Relaxed structures: WSn3S4Se4

One point defect at a time was put into WSn3S4Se4: S vacancy (next to 3 Sn); Sn vacancy. The perfect cell has 48 atoms. Its lattice was held, and the atoms relaxed.

A neutral S vacancy (next to 3 Sn) in WSn3S4Se4 (R3m), 48-atom cell, relaxed in r2SCAN:
{"group": "R3m", "cell": {"a": 15.171, "c": 18.212}, "sites": [["S", "9b", 0.0025, 0.5013, 0.3764], ["S", "9b", 0.075, 0.1501, 0.5565], ["S", "9b", 0.1778, 0.0889, 0.2095], ["S", "18c", 0.0191, 0.2615, 0.8782], ["Se", "3a", 0, 0, 0.8823], ["Se", "9b", 0.0032, 0.5016, 0.8796], ["Se", "9b", 0.0891, 0.1782, 0.0311], ["Se", "9b", 0.162, 0.081, 0.7088], ["Se", "18c", 0.0859, 0.4163, 0.0306], ["Sn", "9b", 0.0843, 0.1685, 0.7949], ["Sn", "9b", 0.1711, 0.0855, 0.4645], ["Sn", "18c", 0.0854, 0.4147, 0.7891], ["W", "3a", 0, 0, 0.6189], ["W", "9b", 0.1739, 0.3477, 0.9569]]}

A neutral S vacancy (next to 3 Sn) in WSn3S4Se4 (R3m), 48-atom cell, relaxed in PBEsol:
{"group": "R3m", "cell": {"a": 15.01, "c": 18.039}, "sites": [["S", "9b", 0.0041, 0.5021, 0.374], ["S", "9b", 0.076, 0.1521, 0.5582], ["S", "9b", 0.1737, 0.0868, 0.2077], ["S", "18c", 0.0193, 0.2637, 0.8799], ["Se", "3a", 0, 0, 0.8859], ["Se", "9b", 0.0045, 0.5022, 0.8826], ["Se", "9b", 0.0898, 0.1797, 0.0275], ["Se", "9b", 0.1636, 0.0818, 0.7087], ["Se", "18c", 0.001, 0.2463, 0.3634], ["Sn", "9b", 0.0846, 0.1692, 0.7961], ["Sn", "9b", 0.1707, 0.0853, 0.4662], ["Sn", "18c", 0.0843, 0.4145, 0.7875], ["W", "3a", 0, 0, 0.621], ["W", "9b", 0.1768, 0.3535, 0.9559]]}

A neutral Sn vacancy in WSn3S4Se4 (R3m), 48-atom cell, relaxed in r2SCAN:
47
Lattice="0 8.7588 6.0706 -7.5854 -4.3794 6.0706 7.5854 -4.3794 6.0706" pbc="T T T"
S -2.091 -1.207 3.76
S 2.132 -1.172 3.949
S 0.051 2.433 3.949
W 4.003 -1.981 5.188
W 0.286 4.457 5.188
W -3.544 -2.046 5.362
Se -1.935 -3.26 6.604
Se 1.911 -3.298 6.591
Se -5.608 -3.238 6.565
Se -3.791 -0.046 6.604
Se -1.901 3.304 6.591
Se 5.584 -3.218 6.768
Se 3.819 -0.096 6.773
Se 1.826 3.355 6.773
Se 0.005 6.445 6.768
S 0.11 0.064 6.971
Sn 3.64 -4.449 8.287
Sn -3.841 -4.294 8.292
Sn 1.702 -1.288 8.255
Sn -5.639 -1.179 8.292
Sn -0.264 2.118 8.255
Sn -2.033 5.377 8.287
Sn 5.715 -1.09 8.471
Sn 1.914 5.494 8.471
S 2.061 -5.599 9.924
S -1.983 -5.525 9.93
Se -3.785 -2.185 9.864
Se 3.586 -2.191 9.922
S -5.776 1.045 9.93
Se -0.104 4.201 9.922
S -3.819 4.584 9.924
S 5.943 1.001 10.026
S 3.838 4.646 10.026
S 0.076 -1.993 10.137
S 1.808 1.044 10.104
S -1.688 1.063 10.137
W 0.106 0.061 11.082
Se -1.93 -1.114 12.743
Se 1.792 -1.043 12.897
Se -0.007 2.073 12.897
S 3.736 2.157 12.941
S 0.038 -4.371 13.036
S -3.766 2.218 13.036
Sn -0.13 -2.194 14.353
Sn -1.965 0.984 14.353
Sn 1.896 1.095 14.512
Se -0.097 -0.056 16.027

A neutral Sn vacancy in WSn3S4Se4 (R3m), 48-atom cell, relaxed in PBEsol:
47
Lattice="0 8.6661 6.0129 -7.505 -4.333 6.0129 7.505 -4.333 6.0129" pbc="T T T"
S -1.999 -1.154 3.636
S 2.087 -1.04 3.933
S 0.143 2.328 3.933
W -3.465 -2.001 5.177
W 3.918 -1.863 5.204
W 0.346 4.324 5.204
Se -5.539 -3.198 6.444
Se -1.848 -3.185 6.435
Se -3.682 -0.008 6.435
Se 1.89 -3.179 6.478
Se -1.808 3.226 6.478
Se 5.534 -3.156 6.683
Se 0.034 6.371 6.683
S 0.016 0.009 6.842
Se 3.797 -0.012 6.778
Se 1.888 3.295 6.778
Sn 3.578 -4.372 8.178
Sn -3.803 -4.269 8.165
Sn -5.599 -1.159 8.165
Sn -1.997 5.284 8.178
Sn 1.637 -1.199 8.25
Sn -0.22 2.017 8.25
Sn 5.661 -1.118 8.468
Sn 1.862 5.461 8.468
Se -3.453 -1.993 9.478
S 2.03 -5.542 9.838
S -1.975 -5.431 9.828
S -5.691 1.006 9.828
S -3.785 4.529 9.838
Se 3.555 -2.238 9.957
S 1.668 0.963 9.965
S 5.921 0.954 10.007
Se -0.16 4.198 9.957
S 3.787 4.651 10.007
S -0.048 -2.066 10.059
S -1.814 0.991 10.059
W -0.064 -0.037 11.027
Se -1.932 -1.115 12.67
Se 1.764 -1.063 12.73
Se -0.039 2.059 12.73
S 3.687 2.129 12.793
S 0.009 -4.354 12.891
S -3.766 2.185 12.891
Sn -0.096 -2.19 14.282
Sn -1.945 1.012 14.282
Sn 1.848 1.067 14.345
Se -0.07 -0.04 15.96
